Relaxed structures: CuGaW2O8

Biaxial strain was applied to CuGaW2O8 in the (001) plane. Positive strain is tensile. Indices refer to the conventional cell of the ordered crystal (P2). The atoms and the rest of the lattice relaxed, so that the only stress is the imposed one.

CuGaW2O8 (P2), -3% biaxial strain in the (001) plane, relaxed in PBEsol:
{"group": "P2", "cell": {"a": 4.461, "b": 5.466, "c": 5.053, "beta": 90.5}, "sites": [["Cu", "1c", 0.5, 0.3355, 0], ["Ga", "1d", 0.5, 0.6581, 0.5], ["O", "2e", 0.2147, 0.1097, 0.1824], ["O", "2e", 0.2371, 0.8822, 0.6785], ["O", "2e", 0.2607, 0.6249, 0.1653], ["O", "2e", 0.2645, 0.3853, 0.6438], ["W", "1a", 0, 0.8292, 0], ["W", "1b", 0, 0.173, 0.5]]}

CuGaW2O8 (P2), -1.5% biaxial strain in the (001) plane, relaxed in PBEsol:
{"group": "P2", "cell": {"a": 4.529, "b": 5.55, "c": 4.986, "beta": 90.56}, "sites": [["Cu", "1c", 0.5, 0.3317, 0], ["Ga", "1d", 0.5, 0.6596, 0.5], ["O", "2e", 0.2119, 0.1076, 0.1815], ["O", "2e", 0.2352, 0.8828, 0.6776], ["O", "2e", 0.2605, 0.627, 0.1652], ["O", "2e", 0.2639, 0.385, 0.6438], ["W", "1a", 0, 0.8276, 0], ["W", "1b", 0, 0.1761, 0.5]]}

CuGaW2O8 (P2), +1.5% biaxial strain in the (001) plane, relaxed in PBEsol:
{"group": "P2", "cell": {"a": 4.667, "b": 5.719, "c": 4.864, "beta": 90.9}, "sites": [["Cu", "1c", 0.5, 0.3211, 0], ["Ga", "1d", 0.5, 0.6642, 0.5], ["O", "2e", 0.2058, 0.1037, 0.1814], ["O", "2e", 0.2321, 0.884, 0.678], ["O", "2e", 0.2589, 0.6323, 0.1674], ["O", "2e", 0.2626, 0.3833, 0.6454], ["W", "1a", 0, 0.8255, 0], ["W", "1b", 0, 0.1825, 0.5]]}

CuGaW2O8 (P2), +3% biaxial strain in the (001) plane, relaxed in PBEsol:
{"group": "P2", "cell": {"a": 4.736, "b": 5.804, "c": 4.809, "beta": 91.23}, "sites": [["Cu", "1c", 0.5, 0.3138, 0], ["Ga", "1d", 0.5, 0.6684, 0.5], ["O", "2e", 0.2028, 0.1019, 0.1823], ["O", "2e", 0.231, 0.8845, 0.6793], ["O", "2e", 0.2574, 0.6356, 0.17], ["O", "2e", 0.2618, 0.3816, 0.6474], ["W", "1a", 0, 0.8252, 0], ["W", "1b", 0, 0.1854, 0.5]]}

CuGaW2O8 (P2), +3% biaxial strain in the (001) plane, other dimensions held, relaxed in PBEsol:
{"group": "P2", "cell": {"a": 4.736, "b": 5.804, "c": 4.923, "beta": 90.7}, "sites": [["Cu", "1c", 0.5, 0.3162, 0], ["Ga", "1d", 0.5, 0.6667, 0.5], ["O", "2e", 0.1995, 0.1035, 0.1827], ["O", "2e", 0.2301, 0.8821, 0.6795], ["O", "2e", 0.2572, 0.6383, 0.1679], ["O", "2e", 0.2616, 0.3799, 0.642], ["W", "1a", 0, 0.8264, 0], ["W", "1b", 0, 0.1833, 0.5]]}
